Crystal record: SrEr2Fe2O7 (I4/mmm)

The starting structure is that of BaNd2Mn2O7 (I4/mmm), with Nd replaced by Er, Mn replaced by Fe, and Ba replaced by Sr.

VASP relaxed the atoms and the lattice in PBE+U, with PBE PAW potentials (O, Fe_pv, Sr_sv, Er_3), a 520 eV cutoff, Gaussian smearing of 0.05 eV, U = 5.3 eV on Fe d and 4×4×4 k-points along the computed cell's own vectors. r2SCAN was run once at that geometry, with no U, from the same starting spins. The spins are collinear and spin–orbit coupling is left out, so no moment has an orbital part. An atom's moment is the part within a sphere round it, so the atoms' moments needn't add up to the cell's. In a test, such moments on V to Ni lay typically 0.2 to 0.4 μB from measured ordered moments. In a test, a search of spin orders like the one below ended with antiparallel spins for three in four known antiferromagnets, and with parallel ones for seven in eight ferromagnets.

Computing times, on virtual CPUs of a shared Intel Xeon server
Method | k-points | Work | Runs | Total CPU time
PBE+U (VASP) | 4×4×4 | 1 cell of 24 atoms, relaxed | 8 | 3.8 h
r2SCAN (VASP) | 4×4×4 | 1 cell of 24 atoms, fixed geometry | 1 | 82 min
A total includes any relaxation, mostly from another method's geometry, and further runs for band edges, spin states, other properties or references, whose cells and meshes can differ.

A machine-learned potential finds that the relaxed structure, once disturbed, distorts and gains about 68 meV per atom or more. The 4f electrons of Er are frozen in the core, as in Er³⁺, so no computed moment includes theirs. By Hund's rules the free ion has 9 μB, from spin and orbit together, and a crystal's field can lower that. The PBE+U formation energy is against the pure elements, each relaxed by the same method but with no U on Fe. It includes the fitted corrections of Wang et al. (2021) that the Materials Project uses: −0.687 eV for each O and −2.256 eV for each Fe. In a test on known compounds, such values lay typically 0.05 eV per atom from measured enthalpies, and over 0.18 in one case of ten. It doesn't show whether the crystal is stable against other compounds.

The crystal is tetragonal (I4/mmm). Its 24-atom cell in extended XYZ format, in Å:
24
Lattice="3.8757 3.8757 0 -3.8757 3.8757 0 -1.9379 1.9379 9.8766" pbc="T T T"
O -1.938 7.751 7.675
O -3.876 5.814 7.675
O 0 1.938 2.202
O 1.938 3.876 2.202
O -1.938 5.814 5.726
O 0 0 0
O 0 3.876 4.151
O -1.938 3.876 7.675
O 0 5.814 7.675
O 0 5.814 2.202
O -1.938 3.876 2.202
O -1.938 1.938 5.726
O 0 3.876 0
O -3.876 3.876 4.151
Fe -1.938 5.814 7.876
Fe 0 3.876 2
Fe -1.938 1.938 7.876
Fe -3.876 3.876 2
Sr 1.938 1.938 0
Sr -1.938 1.938 0
Er 0 3.876 6.271
Er -1.938 5.814 3.605
Er -3.876 3.876 6.271
Er -1.938 1.938 3.605

Spin moments in μB, without the 4f electrons of Er, in the same order of atoms:
PBE+U: 0.00 0.00 0.00 0.00 0.06 0.00 −0.06 0.00 0.00 0.00 0.00 −0.06 0.00 0.06 4.19 −4.19 −4.19 4.19 0.00 0.00 −0.02 0.02 0.02 −0.02
r2SCAN: 0.00 0.00 0.00 0.00 0.06 0.00 −0.06 0.00 0.00 0.00 0.00 −0.06 0.00 0.06 3.95 −3.95 −3.95 3.95 0.00 0.00 −0.02 0.02 0.02 −0.02

Property | Method and value
Net spin moment of the 24-atom cell, without the 4f electrons of Er | PBE+U gives 0.00 μB, r2SCAN gives 0.00 μB
Formation energy | PBE+U gives −2.890 eV/atom
Volume | PBE+U gives 12.36 Å³ per atom

In PBE+U the state given has antiparallel spins that cancel, and a gap at the computed k-points. Its spins started with sizes of 5 μB on Fe. The cell was doubled to hold this order. The crystal was first relaxed from a start with parallel spins, and two other patterns of signs were then tried at that geometry. The lower lay 238 meV per atom of Fe below the first state, so it was relaxed in its turn and is the one given. The first had parallel spins, with a net moment of 20.00 μB for this cell. An order that wasn't tried may lie lower. The relaxation kept the symmetry of the atoms and their starting spins. Any distortions of under 0.02 Å were then averaged out.